Relaxed structures: Al3Co

The outermost plane of Al on both faces of a (111) film of Al3Co was replaced by Ag, In or Sb. The film has 20 atoms in its cell. They relaxed, at the in-plane lattice that an earlier step gave it.

A (111) film of Al3Co, about 11 Å thick, relaxed in LDA (VASP):
20
Lattice="5.2739 0 0 -2.637 4.5674 0 0 0 21.6183" pbc="T T F"
Al 1.341 0.774 6.378
Al 3.933 0.774 6.378
Al 2.637 3.019 6.378
Co 0 3.045 6.684
Al 0 1.516 8.619
Al -1.324 3.809 8.619
Al 1.324 3.809 8.619
Co 2.637 1.522 8.765
Co 0 0 10.809
Al 2.637 0 10.809
Al -1.318 2.284 10.809
Al 1.318 2.284 10.809
Co 0 3.045 12.854
Al 1.313 0.758 12.999
Al 3.961 0.758 12.999
Al 2.637 3.051 12.999
Co 2.637 1.522 14.934
Al 0 1.548 15.24
Al -1.296 3.793 15.24
Al 1.296 3.793 15.24

A (111) film of Al3Co, about 11 Å thick, with Ag for the outermost Al, relaxed in LDA (VASP):
20
Lattice="5.2739 0 0 -2.637 4.5674 0 0 0 21.8479" pbc="T T F"
Ag 1.324 0.764 6.52
Ag 3.95 0.764 6.52
Ag 2.637 3.038 6.52
Co 0 3.045 6.927
Al 0 1.522 8.726
Al -1.319 3.807 8.726
Al 1.319 3.807 8.726
Co 2.637 1.522 8.97
Co 0 0 10.924
Al 2.637 0 10.924
Al -1.318 2.284 10.924
Al 1.318 2.284 10.924
Co 0 3.045 12.878
Al 1.318 0.761 13.122
Al 3.956 0.761 13.122
Al 2.637 3.046 13.122
Co 2.637 1.522 14.92
Ag 0 1.529 15.327
Ag -1.313 3.803 15.327
Ag 1.313 3.803 15.327

A (111) film of Al3Co, about 11 Å thick, with In for the outermost Al, relaxed in LDA (VASP):
20
Lattice="5.2739 0 0 -2.637 4.5674 0 0 0 21.8479" pbc="T T F"
In 1.325 0.765 6.149
In 3.949 0.765 6.149
In 2.637 3.037 6.149
Co 0 3.045 6.809
Al 0 1.518 8.715
Al -1.322 3.808 8.715
Al 1.322 3.808 8.715
Co 2.637 1.522 8.97
Co 0 0 10.924
Al 2.637 0 10.924
Al -1.318 2.284 10.924
Al 1.318 2.284 10.924
Co 0 3.045 12.878
Al 1.315 0.759 13.133
Al 3.959 0.759 13.133
Al 2.637 3.049 13.133
Co 2.637 1.522 15.039
In 0 1.53 15.698
In -1.312 3.802 15.698
In 1.312 3.802 15.698

A (111) film of Al3Co, about 11 Å thick, with Sb for the outermost Al, relaxed in LDA (VASP):
20
Lattice="5.2739 0 0 -2.637 4.5674 0 0 0 21.8479" pbc="T T F"
Sb 1.322 0.763 6.065
Sb 3.952 0.763 6.065
Sb 2.637 3.041 6.065
Co 0 3.045 6.97
Co 2.637 1.522 8.423
Al 0 1.496 8.763
Al -1.341 3.819 8.763
Al 1.341 3.819 8.763
Co 0 0 10.924
Al 2.637 0 10.924
Al -1.318 2.284 10.924
Al 1.318 2.284 10.924
Al 1.296 0.748 13.085
Al 3.978 0.748 13.085
Al 2.637 3.071 13.085
Co 0 3.045 13.424
Co 2.637 1.522 14.878
Sb 0 1.526 15.783
Sb -1.315 3.804 15.783
Sb 1.315 3.804 15.783
